Relaxed structures: Cr3MnGaAl

In Cr3MnGaAl, every Al atom was replaced by In or Sn. Each began in the structure of Cr3MnGaAl, and the atoms and the lattice relaxed within its symmetry.

Cr3MnGaSn (P4mm), held on the lattice of Cr3MnGaAl, relaxed in PBEsol (VASP):
{"group": "P4mm", "cell": {"a": 2.891, "c": 8.546}, "sites": [["Cr", "1a", 0, 0, 0.3037], ["Cr", "1a", 0, 0, 0.6986], ["Cr", "1b", 0.5, 0.5, 0.8324], ["Ga", "1a", 0, 0, 0.0013], ["Mn", "1b", 0.5, 0.5, 0.1638], ["Sn", "1b", 0.5, 0.5, 0.5003]]}
